Relaxed structures: NbMoS4

Superlattices of NbMoS4 and NbMoSe4 were built with (100) interfaces. Each has n planes of S and then n of Se, and n was varied. Indices refer to the conventional cell of the ordered crystal (Cm). On the hexagonal axes of the simpler crystal in which Nb and Mo aren't told apart, (100) is of the type {0001}. Each stands free: its atoms and lattice relaxed, so the two kinds of layer share one in-plane lattice. The two pure crystals are given unstrained, in the same structure.

NbMoS4 (Cm), relaxed in optB88-vdW (CP2K):
{"group": "Cm", "cell": {"a": 12.283, "b": 3.291, "c": 5.71, "beta": 99.01}, "sites": [["Mo", "2a", 0.4995, 0, 0.4973], ["Nb", "2a", 0.4995, 0.5, 0.0032], ["S", "2a", 0.1275, 0, 0.7048], ["S", "2a", 0.1298, 0.5, 0.2149], ["S", "2a", 0.3696, 0, 0.1271], ["S", "2a", 0.372, 0.5, 0.6188]]}

NbMoSe2S2 (Cm), 1 + 1 superlattice, relaxed in r2SCAN+D3(BJ) (VASP):
{"group": "Cm", "cell": {"a": 12.425, "b": 3.325, "c": 5.769, "beta": 98.92}, "sites": [["Mo", "2a", 0.0054, 0.5, 0.5053], ["Nb", "2a", 0.0067, 0, 0.9978], ["S", "2a", 0.1255, 0, 0.3801], ["S", "2a", 0.1286, 0.5, 0.8719], ["Se", "2a", 0.3663, 0, 0.7853], ["Se", "2a", 0.3694, 0.5, 0.2934]]}

NbMoSe2S2 (Cm), 1 + 1 superlattice, relaxed in PBE+D3(BJ) (VASP):
{"group": "Cm", "cell": {"a": 12.117, "b": 3.297, "c": 5.719, "beta": 98.97}, "sites": [["Mo", "2a", 0.0059, 0.5, 0.5045], ["Nb", "2a", 0.0069, 0, 0.9992], ["S", "2a", 0.1301, 0, 0.3813], ["S", "2a", 0.133, 0.5, 0.8727], ["Se", "2a", 0.3617, 0, 0.7842], ["Se", "2a", 0.3644, 0.5, 0.2921]]}

NbMoSe2S2 (Cm), 1 + 1 superlattice, relaxed in optB88-vdW (CP2K):
{"group": "Cm", "cell": {"a": 12.632, "b": 3.365, "c": 5.835, "beta": 98.84}, "sites": [["Mo", "2a", 0.0056, 0.5, 0.5044], ["Nb", "2a", 0.007, 0, 0.999], ["S", "2a", 0.1256, 0, 0.3802], ["S", "2a", 0.1282, 0.5, 0.8714], ["Se", "2a", 0.3666, 0, 0.7856], ["Se", "2a", 0.369, 0.5, 0.2934]]}

NbMoSe2S2 (Pm), 2 + 2 superlattice, relaxed in r2SCAN+D3(BJ) (VASP):
{"group": "Pm", "cell": {"a": 5.752, "b": 3.323, "c": 12.488, "beta": 98.94}, "sites": [["Mo", "1a", 0.4906, 0, 0.4996], ["Mo", "1b", 0.4966, 0.5, 0.9996], ["Nb", "1a", 0.0027, 0, 0.9995], ["Nb", "1b", 0.0111, 0.5, 0.4995], ["S", "1a", 0.6201, 0, 0.878], ["S", "1a", 0.7021, 0, 0.1216], ["S", "1b", 0.1287, 0.5, 0.8755], ["S", "1b", 0.2124, 0.5, 0.1239], ["Se", "1a", 0.1229, 0, 0.3606], ["Se", "1a", 0.2166, 0, 0.6389], ["Se", "1b", 0.6193, 0.5, 0.3668], ["Se", "1b", 0.7088, 0.5, 0.6327]]}

NbMoSe2S2 (Pm), 2 + 2 superlattice, relaxed in PBE+D3(BJ) (VASP):
{"group": "Pm", "cell": {"a": 5.704, "b": 3.293, "c": 12.153, "beta": 99.01}, "sites": [["Mo", "1a", 0.4922, 0, 0.4994], ["Mo", "1b", 0.4975, 0.5, 0.9995], ["Nb", "1a", 0.0023, 0, 0.9994], ["Nb", "1b", 0.0083, 0.5, 0.4994], ["S", "1a", 0.6196, 0, 0.8737], ["S", "1a", 0.7036, 0, 0.1261], ["S", "1b", 0.1281, 0.5, 0.8712], ["S", "1b", 0.2139, 0.5, 0.1283], ["Se", "1a", 0.1214, 0, 0.3553], ["Se", "1a", 0.2178, 0, 0.6442], ["Se", "1b", 0.6174, 0.5, 0.361], ["Se", "1b", 0.7098, 0.5, 0.6384]]}

NbMoSe2S2 (Pm), 2 + 2 superlattice, relaxed in optB88-vdW (CP2K):
{"group": "Pm", "cell": {"a": 5.818, "b": 3.359, "c": 12.702, "beta": 98.86}, "sites": [["Mo", "1a", 0.4925, 0, 0.4996], ["Mo", "1b", 0.4976, 0.5, 0.9995], ["Nb", "1a", 0.0029, 0, 0.9994], ["Nb", "1b", 0.008, 0.5, 0.4996], ["S", "1a", 0.6209, 0, 0.8781], ["S", "1a", 0.7026, 0, 0.1214], ["S", "1b", 0.1296, 0.5, 0.8758], ["S", "1b", 0.2128, 0.5, 0.1234], ["Se", "1a", 0.1227, 0, 0.3609], ["Se", "1a", 0.2161, 0, 0.6387], ["Se", "1b", 0.6183, 0.5, 0.366], ["Se", "1b", 0.7081, 0.5, 0.6336]]}

NbMoSe4 (Cm), relaxed in optB88-vdW (CP2K):
{"group": "Cm", "cell": {"a": 13.102, "b": 3.433, "c": 5.952, "beta": 98.76}, "sites": [["Mo", "2a", 0.0004, 0.5, 0.5038], ["Nb", "2a", 0.0005, 0, 0.9958], ["Se", "2a", 0.1283, 0, 0.3803], ["Se", "2a", 0.1315, 0.5, 0.8738], ["Se", "2a", 0.3691, 0, 0.7859], ["Se", "2a", 0.3721, 0.5, 0.2944]]}
